Computed properties of YSc3In4N8 (R3m)

The starting structure is that of ScN (Fm-3m), with 1/2 of the Sc replaced by In and 1/8 of the Sc replaced by Y in one ordered arrangement.

Method
The geometry is from r2SCAN (our DFT code, 500 eV cutoff) under symmetry constraints. Values from PBEsol (our DFT code), the machine-learned potential PET-OMAD-S and the hybrid HSE06 (our DFT code) follow a separate relaxation.

Computing times, on virtual CPUs of a shared AMD EPYC server
Method | k-points | One run
r2SCAN (our DFT code) | 9×9×9 | 2.6 min on 2 CPUs
r2SCAN (VASP) | 9×9×9 | not given
PBEsol (our DFT code) | 9×9×9 | 3 min on 1 CPU
SCAN+rVV10 (VASP) | 9×9×9 | not given
r2SCAN+D3(BJ)+SOC (our DFT code) | 9×9×9 | 2.1 min on 8 CPUs
HSE06 (VASP) | 4×4×4 | not given
HSE06 (our DFT code) | 4×4×4 | 1.8 min on 2 CPUs
PET-OMAD-S | n/a | under 1 s on 1 CPU
One run is the wall time to compute the 16-atom cell from scratch, at fixed geometry with those k-points, plus any analysis of its bands, orbitals and charges, which differs between methods. Semilocal runs correct the energies, forces and stresses of HSE06 (VASP) and HSE06 (our DFT code) for a coarse k-mesh, and a single run's time leaves them out.

Structure
The crystal is trigonal (R3m). Its primitive cell in extended XYZ format, in Å:
16
Lattice="1.6398 2.8402 0 -1.6398 2.8402 0 0 -1.8935 21.2917" pbc="T T T"
N 0 3.787 1.234
N 0 0 3.93
N 0 1.893 6.626
N 0 3.787 9.321
N 0 0 12.167
N 0 1.893 14.734
N 0 3.787 17.299
N 0 0 19.822
Sc 0 3.787 13.461
Sc 0 0 16.024
Sc 0 1.893 18.594
Y 0 1.893 10.724
In 0 3.787 21.187
In 0 1.893 2.592
In 0 3.787 5.285
In 0 0 7.981

Y has 6 N at 2.36 to 2.38 Å; Sc has 6 N at 2.26 to 2.29 Å; In has 6 N at 2.32 to 2.33 Å.

Stability
At 0 K, PBEsol finds no imaginary vibration at the zone centre.

Properties
Formation energy (eV/atom): r2SCAN gives −1.011, PBEsol gives −0.899, PET-OMAD-S gives −0.923, HSE06 gives −0.855
Bulk modulus (GPa): PBEsol gives 189, PET-OMAD-S gives 181
Shear modulus (GPa): PBEsol gives 119, PET-OMAD-S gives 113